Relaxed structures: BaIn2Al2

Films of BaIn2Al2 with (010) faces were cut to different thicknesses. Each has the bulk's composition, and bare surfaces. Indices refer to the conventional cell of the ordered crystal (Imm2). On the tetragonal axes of the simpler crystal in which Al and In aren't told apart, (010) is of the type {100}. The in-plane lattice was held at the bulk's, and all atoms relaxed.

The (010) surface of BaIn2Al2 (Imm2), 4.7 Å film, relaxed in PBEsol (Quantum ESPRESSO):
10
Lattice="4.7274 0 0 0 11.5476 0 0 0 15.3683" pbc="T T F"
In 0 2.934 6.277
Al 2.364 1.371 6.527
Ba 2.364 5.845 6.45
In 2.364 10.133 6.483
Al 0 8.586 6.648
Al 2.364 2.812 8.72
Al 0 7.145 8.841
Ba 0 0.071 8.918
In 0 4.359 8.885
In 2.364 8.708 9.091

The (010) surface of BaIn2Al2 (Imm2), 7.1 Å film, relaxed in PBEsol (Quantum ESPRESSO):
15
Lattice="4.7274 0 0 0 11.5476 0 0 0 17.7366" pbc="T T F"
In 2.364 10.162 6.24
In 0 2.869 6.281
Al 2.364 1.407 6.499
Ba 2.364 5.818 6.463
Al 0 8.666 6.646
Ba 0 0.065 8.868
Al 2.364 2.694 8.868
In 0 4.342 8.868
Al 0 7.134 8.868
In 2.364 8.755 8.868
Al 0 8.666 11.091
Al 2.364 1.407 11.238
Ba 2.364 5.818 11.274
In 0 2.869 11.456
In 2.364 10.162 11.496

The (010) surface of BaIn2Al2 (Imm2), 9.5 Å film, relaxed in PBEsol (Quantum ESPRESSO):
20
Lattice="4.7274 0 0 0 11.5476 0 0 0 20.1049" pbc="T T F"
In 0 2.84 6.245
In 2.364 10.184 6.299
Al 2.364 1.424 6.532
Ba 2.364 5.803 6.462
Al 0 8.676 6.606
In 0 4.393 8.761
Al 0 7.15 8.842
In 2.364 8.667 8.841
Ba 0 0.047 8.88
Al 2.364 2.78 8.872
Ba 2.364 5.82 11.224
Al 0 8.554 11.233
Al 2.364 1.376 11.263
In 0 2.893 11.263
In 2.364 10.167 11.344
Al 2.364 2.902 13.499
Ba 0 0.029 13.643
Al 0 7.198 13.573
In 0 4.41 13.806
In 2.364 8.614 13.859
